Orthorhombic Mg4Bi6O13 from first principles

Mg4Bi6O13 was derived from Ca4Bi6O13 (Pm) by replacing Ca by Mg.

The geometry is from r2SCAN (our DFT code, 500 eV cutoff) under symmetry constraints. Single-point runs followed with the hybrid HSE06 (VASP). Values from PBEsol (our DFT code) and the machine-learned potential MACE-MPA-0 follow a separate relaxation.

Computing times, on virtual CPUs of a shared AMD EPYC server
Method | k-points | One run
r2SCAN (our DFT code) | 4×3×4 | 1.7 min on 1 CPU
PBEsol (our DFT code) | 4×3×4 | 64 s on 1 CPU
r2SCAN (our DFT code, second run) | 4×3×4 | 69 s on 1 CPU
MS-PBEl (VASP) | 4×3×4 | not given
HISS (our DFT code) | 2×2×2 | 1.7 min on 1 CPU
HSE06 (VASP) | 2×2×2 | not given
MACE-MPA-0 | n/a | under 1 s on 1 CPU
One run is the wall time to compute the 23-atom cell from scratch, at fixed geometry with those k-points, plus any analysis of its bands, orbitals and charges, which differs between methods.

Spin-orbit coupling is left out of the properties listed below, though the crystal holds Bi.

The crystal is orthorhombic, Amm2 (No. 38), with a = 7.200 Å, b = 15.954 Å, c = 6.192 Å. Its sites are O 2a (0, 0, 0.593), 4d (0, 0.2423, 0.181), 4e (1/2, 0.2489, 0.192), 8f (0.262, 0.1296, 0.440), 8f (0.229, 0.3917, 0.425); Mg 8f (0.244, 0.2996, 0.204); Bi 4d (0, 0.1139, 0.209), 4e (1/2, 0.1214, 0.221), 4c (0.265, 0, 0.711). Mg has 4 O at 1.99 to 2.01 Å; Bi has 5 O at 2.04 to 2.68 Å.

At 0 K, r2SCAN finds a vibration that is very soft or unstable, though PBEsol finds no imaginary vibration at the zone centre.

Band gap (eV): r2SCAN gives 2.58, HSE06 gives 3.20, PBEsol gives 1.98
Formation energy (eV/atom): r2SCAN gives −1.746, PBEsol gives −1.658, MACE-MPA-0 gives −1.784
Volume per atom (Å³): r2SCAN gives 15.46, PBEsol gives 15.25, MACE-MPA-0 gives 15.85
Mean static permittivity: PBEsol gives 48.4
Bulk modulus (GPa): PBEsol gives 70, MACE-MPA-0 gives 51
Harmonic-mean electron mass (m_e): PBEsol gives 0.556
Mean electronic permittivity: r2SCAN gives 4.83, PBEsol gives 5.47
Shear modulus (GPa): PBEsol gives 30, MACE-MPA-0 gives 29

In r2SCAN the gap is indirect; the valence edge is mainly O p.